Relaxed structures: Si

Biaxial strain was applied to pure Si in the (110) plane. Positive strain is tensile. The atoms and the rest of the lattice relaxed, so that the only stress is the imposed one.

Si (Ia-3), relaxed in optPBE-vdW (VASP):
{"group": "Ia-3", "cell": {"a": 6.698}, "sites": [["Si", "16c", 0.1493, 0.1493, 0.1493]]}

Si (Ia-3), +0.5% biaxial strain in the (110) plane, relaxed in r2SCAN (VASP):
{"group": "C2/c", "cell": {"a": 9.373, "b": 6.677, "c": 6.652, "beta": 134.79}, "sites": [["Si", "8f", 0.1491, 0.1495, 0.9998], ["Si", "8f", 0.1502, 0.3506, 0.2998]]}

Si (Ia-3), +0.5% biaxial strain in the (110) plane, relaxed in PBEsol (VASP):
{"group": "C2/c", "cell": {"a": 9.318, "b": 6.639, "c": 6.614, "beta": 134.78}, "sites": [["Si", "8f", 0.1476, 0.1481, 0.4998], ["Si", "8f", 0.1488, 0.3521, 0.7971]]}

Si (Ia-3), +1% biaxial strain in the (110) plane, relaxed in r2SCAN (VASP):
{"group": "C2/c", "cell": {"a": 9.354, "b": 6.71, "c": 6.662, "beta": 134.59}, "sites": [["Si", "8f", 0.1489, 0.1496, 0.9997], ["Si", "8f", 0.1509, 0.3505, 0.3008]]}

Si (Ia-3), +1.5% biaxial strain in the (110) plane, relaxed in r2SCAN (VASP):
{"group": "C2/c", "cell": {"a": 9.337, "b": 6.743, "c": 6.672, "beta": 134.39}, "sites": [["Si", "8f", 0.1487, 0.1498, 0.9996], ["Si", "8f", 0.1515, 0.3504, 0.3018]]}

Si (Ia-3), +1.5% biaxial strain in the (110) plane, relaxed in PBEsol (VASP):
{"group": "C2/c", "cell": {"a": 9.273, "b": 6.705, "c": 6.631, "beta": 134.35}, "sites": [["Si", "8f", 0.147, 0.1486, 0.4994], ["Si", "8f", 0.1505, 0.3521, 0.7994]]}

Si (Ia-3), +1.5% biaxial strain in the (110) plane, relaxed in optPBE-vdW (VASP):
{"group": "C2/c", "cell": {"a": 9.416, "b": 6.799, "c": 6.728, "beta": 134.39}, "sites": [["Si", "8f", 0.1487, 0.1498, 0.4996], ["Si", "8f", 0.1515, 0.3505, 0.8017]]}

Si (Ia-3), +1.5% biaxial strain in the (110) plane, other dimensions held, relaxed in r2SCAN (VASP):
{"group": "C2/c", "cell": {"a": 9.395, "b": 6.743, "c": 6.693, "beta": 134.57}, "sites": [["Si", "8f", 0.0997, 0.3998, 0.6986], ["Si", "8f", 0.1005, 0.1001, 0.4997]]}

Si (Ia-3), +1.5% biaxial strain in the (110) plane, other dimensions held, relaxed in PBEsol (VASP):
{"group": "C2/c", "cell": {"a": 9.343, "b": 6.705, "c": 6.656, "beta": 134.57}, "sites": [["Si", "8f", 0.1011, 0.1017, 0.2011], ["Si", "8f", 0.102, 0.3987, 0.9996]]}
